Cu4ClI3 (Cm)

The starting structure is that of CuI (P6_3mc), with 1/4 of the I replaced by Cl in one ordered arrangement.

Structure relaxed by PBEsol in the program VASP. Also run on that structure: the hybrid HSE03 (VASP). Relaxed separately: the machine-learned potential PET-MAD-S 1.6.

Computing times, on virtual CPUs of a shared server
Method | k-points | One run
PBEsol (VASP) | 6×4×6 | 5.3 min on 1 CPU
HSE03 (VASP) | 3×2×3 | 3.7 min on 4 CPUs
PET-MAD-S 1.6 | n/a | under 1 s on 1 CPU
One run is the wall time to compute the 8-atom cell from scratch, at fixed geometry with those k-points, plus any analysis of its bands, orbitals and charges, which differs between methods.

A machine-learned potential finds that this structure, once disturbed, distorts and gains at least 6 meV per atom. Spin-orbit coupling is left out of the properties listed below, though the crystal holds I. The formation energy's elemental references include the I2 molecule.

Property | Method and value
Band gap (eV) | PBEsol gives 0.77, HSE03 gives 2.10
Formation energy (eV/atom) | PBEsol gives −0.292, PET-MAD-S 1.6 gives −0.346
Volume per atom (Å³) | PBEsol gives 24.32, PET-MAD-S 1.6 gives 25.24
Bulk modulus (GPa) | PET-MAD-S 1.6 gives 47
Harmonic-mean electron mass (m_e) | PBEsol gives 0.177

In PBEsol the gap is direct; the valence edge is mainly Cu d and I p; the conduction edge is mainly Cu s and I s. The tight-binding model GFN1-xTB disagrees on the volume per atom, giving 27.47 Å³.

At 0 K, PBEsol finds no imaginary vibration at the zone centre.

The crystal is monoclinic (Cm). Its primitive cell in POSCAR format:
Cu4ClI3
1.0
0 -4.1114 0
7.0411 0 -0.0001
3.4848 2.0557 6.7209
Cl Cu I
1 4 3
Direct
0.7497 0.5841 0.4994
0.9229 0.4164 0.8458
0.6866 0.9586 0.3732
0.4382 0.8917 0.8764
0.1989 0.4832 0.3979
0.4958 0.1777 0.9915
0.2499 0.0786 0.4998
0.008 0.6598 0.0161